Crystal record: Hf2Nb2C2PN (I4/mmm)

Hf2Nb2C2PN was built from HfNbCN (P4/mmm; itself made from HfN by substitution) by replacing 50% of the N by P in an ordered pattern.

Structure relaxed by PBEsol in the program VASP. Relaxed separately: the machine-learned potential PET-OMat-S and r2SCAN (VASP).

Computing times, on virtual CPUs of a shared server
Method | k-points | One run
PBEsol (VASP) | 8×8×8 | 1.8 min on 1 CPU
r2SCAN (VASP) | 8×8×8 | 2.4 min on 2 CPUs
PET-OMat-S | n/a | under 1 s on 1 CPU
One run is the wall time to compute the 8-atom cell from scratch, at fixed geometry with those k-points, plus any analysis of its bands, orbitals and charges, which differs between methods.

The density of states is a broadened average over interpolated bands, and can be 20% or more from the value at the Fermi level itself. The formation energy's elemental references include diamond-cubic C and orthorhombic P.

Tetragonal, I4/mmm (No. 139), with a = 4.694 Å, c = 9.226 Å
C 4d (0, 1/2, 1/4)
P 2a (0, 0, 0)
N 2b (0, 0, 1/2)
Nb 4c (0, 1/2, 0)
Hf 4e (0, 0, 0.269)

Formation energy (eV/atom): PBEsol gives −0.858, PET-OMat-S gives −0.777
Volume per atom (Å³): PBEsol gives 12.70, PET-OMat-S gives 13.19, r2SCAN gives 12.97
Bulk modulus (GPa): PBEsol gives 244, PET-OMat-S gives 229
Density of states within 0.4 eV of E_F (states/eV per atom): PBEsol gives 0.40, r2SCAN gives 0.39
Shear modulus (GPa): PBEsol gives 148, PET-OMat-S gives 129
Debye temperature from elasticity (K): PBEsol gives 546, PET-OMat-S gives 513

It has no band gap in PBEsol.

At 0 K, PBEsol finds it unstable, with imaginary vibration at the zone centre (down to 54i cm⁻¹).